Crystal record: Co4Ni4N (Pmm2)

Co4Ni4N was built from Co8N (Fm-3m) by making a 2 + 2 superlattice of Co and Ni (110) planes.

Method
PBEsol: plane-wave DFT (our DFT code), gave the structure
HSE06: hybrid DFT (our DFT code), at the PBEsol geometry
SevenNet-l3i5: machine-learned potential, relaxed for itself

Computing times, on virtual CPUs of a shared AMD EPYC server
Method | k-points | One run
PBEsol (our DFT code) | 6×6×4 | 2.8 min on 2 CPUs
r2SCAN (VASP) | 6×6×4 | not given
HSE06 (our DFT code) | 6×6×4 | 6.5 min on 16 CPUs
SevenNet-l3i5 | n/a | under 1 s on 1 CPU
PBEsol+DMFT (w2dynamics) | 8×8×6 | not given
One run is the wall time to compute the 18-atom cell from scratch, at fixed geometry with those k-points, plus any analysis of its bands, orbitals and charges, which differs between methods. DMFT's k-points and times are for primitive cells, which can have fewer atoms, and one run covers its bands and all the iterations of its loop.

HSE06 tends to make a metal's bands too wide and its moments too large, so a GGA is often nearer to measurement. The spins were started parallel, and another order may lie lower.

Structure
{"space_group": "Pmm2 (No. 25)", "abc_angstrom": [5.029, 7.111, 5.02], "angles": [90, 90, 90], "sites": [["N", "1a", 0, 0, 0.9942], ["N", "1d", 0.5, 0.5, 0.5021], ["Ni", "2h", 0.5, 0.2509, 0.9995], ["Co", "2g", 0, 0.2496, 0.5046], ["Ni", "2e", 0.2583, 0, 0.2582], ["Co", "2f", 0.2381, 0.5, 0.7541], ["Ni", "2f", 0.2415, 0.5, 0.2427], ["Co", "2e", 0.2584, 0, 0.7369], ["Ni", "2g", 0, 0.2588, 0.0016], ["Co", "2h", 0.5, 0.2408, 0.5043]]}

Stability
At 0 K, SevenNet-l3i5 finds no imaginary vibration in a supercell of 72 atoms. In PBEsol it is unstable against its elements.

Properties
Property | Method and value
Formation energy (eV/atom) | PBEsol gives 0.025, SevenNet-l3i5 gives −0.005
Spin moment per atom (μB) | PBEsol gives 0.81, HSE06 gives 1.13
Volume per atom (Å³) | PBEsol gives 9.97, SevenNet-l3i5 gives 10.39
Bulk modulus (GPa) | SevenNet-l3i5 gives 258

It has no band gap in PBEsol, and the states at the Fermi level are mainly Co d and Ni d. It has none in HSE06 either. The hybrid HSE12s in our DFT code has no result, as its electronic state failed the program's own checks. Dynamical mean-field theory (PBEsol+DMFT in w2dynamics; U = 8.1 eV and J = 0.88 eV on Co d; U = 8.9 eV and J = 0.93 eV on Ni d; a static U of 6 eV on N p) describes the paramagnet at 600 K. Such results depend on U and J, and some true Mott insulators stay metals. The paramagnet is a metal whose quasiparticles are damped, so its mass enhancement is rough. It has a mass enhancement of 2.7 and unscreened d moments of up to 1.5 μB.